Monoclinic BaAu2BiSb from first principles

The starting structure is a calculated one from the Open Quantum Materials Database.

How was it computed?
r2SCAN: meta-GGA DFT (VASP), gave the structure
PBEsol: plane-wave DFT (VASP), relaxed for itself
PET-OMat-S: machine-learned potential, relaxed for itself

Computing times, on virtual CPUs of a shared Intel Xeon server
Method | k-points | One run
r2SCAN (VASP) | 6×7×3 | not given
r2SCAN (GPAW) | 6×7×3 | 5.1 min on 8 CPUs
PBEsol (VASP) | 6×7×3 | not given
PET-OMat-S | n/a | under 1 s on 1 CPU
One run is the wall time to compute the 10-atom cell from scratch, at fixed geometry with those k-points, plus any analysis of its bands, orbitals and charges, which differs between methods.

The density of states is a broadened average over interpolated bands, and can be 20% or more from the value at the Fermi level itself.

Where are the atoms?
Monoclinic, P21/m (No. 11), with a = 4.940 Å, b = 4.884 Å, c = 11.502 Å, β = 91.0°
Sb 2e (0.699, 1/4, 0.1195)
Ba 2e (0.239, 3/4, 0.2341)
Au 2e (0.757, 1/4, 0.3521), 2e (0.194, 1/4, 0.9981)
Bi 2e (0.255, 1/4, 0.5011)

What is known of its stability?
At 0 K, PET-OMat-S finds no imaginary vibration in a supercell of 40 atoms.

What does the calculation predict?
Property | Method and value
Formation energy (eV/atom) | r2SCAN gives −0.658, PBEsol gives −0.614, PET-OMat-S gives −0.592
Volume per atom (Å³) | r2SCAN gives 27.75, PBEsol gives 26.81, PET-OMat-S gives 28.50
Bulk modulus (GPa) | PET-OMat-S gives 54
Density of states at E_F (states/eV per atom) | r2SCAN gives 0.34, PBEsol gives 0.35

It has no band gap in r2SCAN. With 8×9×4 k-points in place of 6×7×3, r2SCAN gives a density of states at E_F of 0.31 states/eV per atom.